Relaxed structures: BaAl2HfO6

In BaAl2HfO6, every Ba atom was replaced by Ca or Sr. Each began in the structure of BaAl2HfO6, and the atoms and the lattice relaxed within its symmetry.

BaAl2HfO6 (Imm2), unstable to distortion according to a learned potential, relaxed in PBEsol (Quantum ESPRESSO):
{"group": "Imm2", "cell": {"a": 5.468, "b": 7.505, "c": 5.309}, "sites": [["Al", "4d", 0, 0.2425, 0.4998], ["Ba", "2a", 0, 0, 0.9977], ["Hf", "2b", 0, 0.5, 0.0387], ["O", "2a", 0, 0, 0.4545], ["O", "2b", 0, 0.5, 0.6464], ["O", "8e", 0.2188, 0.3034, 0.2158]]}

CaAl2HfO6 (Imm2), unstable to distortion according to a learned potential, relaxed in PBEsol (Quantum ESPRESSO):
{"group": "Imm2", "cell": {"a": 5.212, "b": 7.406, "c": 5.135}, "sites": [["Al", "4d", 0, 0.2439, 0.5005], ["Ca", "2a", 0, 0, 0.0125], ["Hf", "2b", 0, 0.5, 0.9634], ["O", "2a", 0, 0, 0.5875], ["O", "2b", 0, 0.5, 0.3635], ["O", "8e", 0.233, 0.3111, 0.7681]]}

SrAl2HfO6 (Imm2), held on the lattice of BaAl2HfO6, relaxed in PBEsol (Quantum ESPRESSO):
{"group": "Imm2", "cell": {"a": 5.468, "b": 7.505, "c": 5.309}, "sites": [["Al", "4d", 0, 0.2416, 0.4993], ["Hf", "2b", 0, 0.5, 0.0407], ["O", "2a", 0, 0, 0.4322], ["O", "2b", 0, 0.5, 0.6468], ["O", "8e", 0.2238, 0.3082, 0.222], ["Sr", "2a", 0, 0, 0.9935]]}
